Relaxed structures: Ca3Cu4

One point defect at a time was put into Ca3Cu4: Ca interstitial; C interstitial; N interstitial. The perfect cell has 28 atoms. Its lattice was held, and the atoms relaxed.

Ca3Cu4 (R-3), relaxed in PBEsol:
{"group": "R-3", "cell": {"a": 13.553, "c": 5.325}, "sites": [["Ca", "18f", 0.053, 0.2088, 0.2449], ["Cu", "3a", 0, 0, 0], ["Cu", "3b", 0, 0, 0.5], ["Cu", "18f", 0.0367, 0.4308, 0.4097]]}

A neutral Ca interstitial in Ca3Cu4 (R-3), 28-atom cell, relaxed in PBEsol (doubtful: the cell, or its vacuum, may be too small for this result):
29
Lattice="6.7763 3.9123 -3.5498 -6.7763 3.9123 -3.5498 0 7.8246 3.5498" pbc="T T T"
Cu -0.417 6.698 -5.771
Ca -3.089 5.943 -5.366
Cu 0.956 8.047 -4.376
Ca -5.45 4.377 -3.815
Ca -1.803 8.853 -3.8
Ca 2.482 10.172 -3.539
Cu -2.024 11.645 -3.36
Cu 0.285 12.48 -3.351
Cu 4.966 4.574 -3.1
Ca -0.223 5.73 -3.019
Cu -3.927 7.052 -2.832
Ca 3.544 7.253 -2.757
Cu 2.572 4.65 -2.62
Cu -2.999 4.81 -2.205
Ca -6.672 6.962 -2.124
Cu 0.835 8.211 -1.976
Ca 2.366 13.684 -2.024
Ca -1.313 2.273 -1.854
Ca 5.658 10.116 -1.473
Cu 1.116 3.476 -1.213
Cu -4.47 8.876 -1.151
Ca 0.232 10.842 -1.184
Cu -2.84 10.725 -1.117
Cu 3.312 11.341 -1.01
Ca -1.737 7.822 -0.753
Cu 2.825 9.006 -0.778
Cu -1.117 4.826 -0.559
Ca 1.791 6.11 -0.024
Cu 0.828 8.694 0.496

A neutral C interstitial in Ca3Cu4 (R-3), 28-atom cell, relaxed in PBEsol:
29
Lattice="6.7763 3.9123 -3.5498 -6.7763 3.9123 -3.5498 0 7.8246 3.5498" pbc="T T T"
Ca 0.417 9.754 -5.877
Cu -0.049 7.744 -3.971
Cu 2.544 4.893 -3.562
Cu 1.242 11.454 -3.181
Ca -0.683 5.282 -3.023
Cu -4.083 7.272 -2.961
Ca 2.471 8.488 -3.044
Ca -1.71 9.803 -2.985
Ca 1.589 14.08 -2.359
Cu -3.338 4.852 -2.299
Cu 4.245 6.492 -2.339
Cu -1.123 12.457 -2.344
Ca 4.25 3.382 -1.863
C 2.625 11.827 -1.817
Cu -0.09 7.828 -1.59
Cu -4.234 9.333 -1.455
Cu 0.842 3.402 -1.215
Cu 3.915 10.653 -1.074
Ca 1.848 5.955 -0.697
Ca 0.867 10.356 -0.584
Cu -1.52 4.224 -0.548
Cu 3.818 8.317 -0.47
Cu -2.444 10.957 -0.521
Ca -2.68 7.277 -0.435
Cu 6.242 11.35 -0.398
Cu -0.092 7.696 0.779
Ca -0.442 5.004 1.879
Ca -1.955 9.587 1.928
Ca 2.269 8.501 2.057

A neutral N interstitial in Ca3Cu4 (R-3), 28-atom cell, relaxed in PBEsol:
29
Lattice="6.7763 3.9123 -3.5498 -6.7763 3.9123 -3.5498 0 7.8246 3.5498" pbc="T T T"
Cu -0.03 7.834 -4.376
Cu 0.038 15.545 -3.529
Cu -3.721 7.615 -3.275
Ca -1.748 9.798 -3.097
Cu 1.107 11.222 -3.069
Cu 2.352 5.105 -2.999
Ca -0.981 5.48 -2.987
Ca 2.411 8.398 -2.965
N -3.42 5.879 -2.605
Ca 4.305 3.359 -2.242
Ca -5.859 6.276 -2.22
Cu 4.361 6.646 -2.212
Cu -1.173 12.269 -2.137
Ca 1.684 13.696 -2.113
Cu -3.121 4.144 -1.933
Cu -0.101 7.949 -1.682
Cu 3.122 10.926 -1.381
Cu 1.093 3.708 -1.313
Cu -4.388 9.171 -1.33
Ca 6.069 9.22 -1.341
Ca -1.826 1.629 -1.246
Ca -4.2 12.477 -1.047
Ca -2.642 7.107 -0.613
Ca 1.762 6.215 -0.416
Cu -1.159 4.136 -0.346
Cu 3.59 8.657 -0.275
Cu -2.451 10.416 -0.332
Ca 0.643 10.36 -0.318
Cu -0.032 7.833 0.945
